Relaxed structures: CoSi2

In CoSi2, every Co atom was replaced by Mn, Fe, Ru or Ir. Each began in the structure of CoSi2, and the atoms and the lattice relaxed within its symmetry.

CoSi2 (I4/mcm), relaxed in r2SCAN+rVV10 (our DFT code):
{"group": "I4/mcm", "cell": {"a": 5.427, "c": 4.794}, "sites": [["Co", "4a", 0, 0, 0.25], ["Si", "8h", 0.1585, 0.3415, 0.5]]}

MnSi2 (I4/mcm), relaxed in r2SCAN (our DFT code):
{"group": "I4/mcm", "cell": {"a": 5.655, "c": 4.602}, "sites": [["Mn", "4a", 0, 0, 0.25], ["Si", "8h", 0.1528, 0.3472, 0]]}

MnSi2 (I4/mcm), relaxed in r2SCAN+rVV10 (our DFT code):
{"group": "I4/mcm", "cell": {"a": 5.647, "c": 4.593}, "sites": [["Mn", "4a", 0, 0, 0.25], ["Si", "8h", 0.1529, 0.3471, 0]]}

MnSi2 (I4/mcm), relaxed in OFR2 (VASP):
{"group": "I4/mcm", "cell": {"a": 5.646, "c": 4.614}, "sites": [["Mn", "4a", 0, 0, 0.25], ["Si", "8h", 0.1531, 0.3469, 0.5]]}

MnSi2 (I4/mcm), relaxed in HSE06 (our DFT code):
{"group": "I4/mcm", "cell": {"a": 5.63, "c": 4.588}, "sites": [["Mn", "4a", 0, 0, 0.25], ["Si", "8h", 0.153, 0.347, 0]]}

FeSi2 (I4/mcm), spin-polarized, not the ground state, relaxed in r2SCAN (our DFT code):
{"group": "I4/mcm", "cell": {"a": 5.593, "c": 4.673}, "sites": [["Fe", "4a", 0, 0, 0.25], ["Si", "8h", 0.1538, 0.3462, 0.5]]}

FeSi2 (I4/mcm), spin-polarized, not the ground state, relaxed in PBEsol (our DFT code):
{"group": "I4/mcm", "cell": {"a": 5.539, "c": 4.698}, "sites": [["Fe", "4a", 0, 0, 0.25], ["Si", "8h", 0.1558, 0.3442, 0.5]]}

FeSi2 (I4/mcm), spin-polarized, not the ground state, relaxed in r2SCAN+rVV10 (our DFT code):
{"group": "I4/mcm", "cell": {"a": 5.584, "c": 4.665}, "sites": [["Fe", "4a", 0, 0, 0.25], ["Si", "8h", 0.1539, 0.3461, 0.5]]}

FeSi2 (I4/mcm), spin-polarized, not the ground state, relaxed in OFR2 (VASP):
{"group": "I4/mcm", "cell": {"a": 5.566, "c": 4.689}, "sites": [["Fe", "4a", 0, 0, 0.25], ["Si", "8h", 0.1547, 0.3453, 0.5]]}

FeSi2 (I4/mcm), spin-polarized, not the ground state, relaxed in HSE06 (our DFT code):
{"group": "I4/mcm", "cell": {"a": 5.615, "c": 4.677}, "sites": [["Fe", "4a", 0, 0, 0.25], ["Si", "8h", 0.1532, 0.3468, 0.5]]}

RuSi2 (I4/mcm), unstable to distortion according to a learned potential, relaxed in r2SCAN+rVV10 (our DFT code):
{"group": "I4/mcm", "cell": {"a": 5.558, "c": 5.418}, "sites": [["Ru", "4a", 0, 0, 0.25], ["Si", "8h", 0.1516, 0.3484, 0.5]]}

RuSi2 (I4/mcm), unstable to distortion according to a learned potential, relaxed in OFR2 (VASP):
{"group": "I4/mcm", "cell": {"a": 5.565, "c": 5.42}, "sites": [["Ru", "4a", 0, 0, 0.25], ["Si", "8h", 0.1513, 0.3487, 0.5]]}

IrSi2 (I4/mcm), unstable to distortion according to a learned potential, relaxed in PBEsol (our DFT code):
{"group": "I4/mcm", "cell": {"a": 5.627, "c": 5.371}, "sites": [["Ir", "4a", 0, 0, 0.25], ["Si", "8h", 0.1483, 0.3517, 0.5]]}

IrSi2 (I4/mcm), unstable to distortion according to a learned potential, relaxed in r2SCAN+rVV10 (our DFT code):
{"group": "I4/mcm", "cell": {"a": 5.626, "c": 5.39}, "sites": [["Ir", "4a", 0, 0, 0.25], ["Si", "8h", 0.148, 0.352, 0.5]]}

IrSi2 (I4/mcm), unstable to distortion according to a learned potential, relaxed in OFR2 (VASP):
{"group": "I4/mcm", "cell": {"a": 5.634, "c": 5.404}, "sites": [["Ir", "4a", 0, 0, 0.25], ["Si", "8h", 0.1479, 0.3521, 0.5]]}

IrSi2 (I4/mcm), unstable to distortion according to a learned potential, relaxed in HSE06 (our DFT code):
{"group": "I4/mcm", "cell": {"a": 5.62, "c": 5.361}, "sites": [["Ir", "4a", 0, 0, 0.25], ["Si", "8h", 0.148, 0.352, 0.5]]}

IrSi2 (I4/mcm), unstable to distortion according to a learned potential, relaxed in LDA (SIESTA):
{"group": "I4/mcm", "cell": {"a": 5.613, "c": 5.349}, "sites": [["Ir", "4a", 0, 0, 0.25], ["Si", "8h", 0.1477, 0.3523, 0.5]]}

RuSi2 (I4/mcm), held on the lattice of CoSi2, relaxed in r2SCAN (our DFT code):
{"group": "I4/mcm", "cell": {"a": 5.434, "c": 4.804}, "sites": [["Ru", "4a", 0, 0, 0.25], ["Si", "8h", 0.1489, 0.3511, 0.5]]}

RuSi2 (I4/mcm), held on the lattice of CoSi2, relaxed in PBEsol (our DFT code):
{"group": "I4/mcm", "cell": {"a": 5.432, "c": 4.807}, "sites": [["Ru", "4a", 0, 0, 0.25], ["Si", "8h", 0.1493, 0.3507, 0.5]]}

RuSi2 (I4/mcm), held on the lattice of CoSi2, relaxed in r2SCAN+rVV10 (our DFT code):
{"group": "I4/mcm", "cell": {"a": 5.427, "c": 4.795}, "sites": [["Ru", "4a", 0, 0, 0.25], ["Si", "8h", 0.1489, 0.3511, 0.5]]}

RuSi2 (I4/mcm), held on the lattice of CoSi2, relaxed in OFR2 (VASP):
{"group": "I4/mcm", "cell": {"a": 5.434, "c": 4.814}, "sites": [["Ru", "4a", 0, 0, 0.25], ["Si", "8h", 0.1489, 0.3511, 0.5]]}

RuSi2 (I4/mcm), held on the lattice of CoSi2, relaxed in HSE06 (our DFT code):
{"group": "I4/mcm", "cell": {"a": 5.414, "c": 4.783}, "sites": [["Ru", "4a", 0, 0, 0.25], ["Si", "8h", 0.1502, 0.3498, 0.5]]}
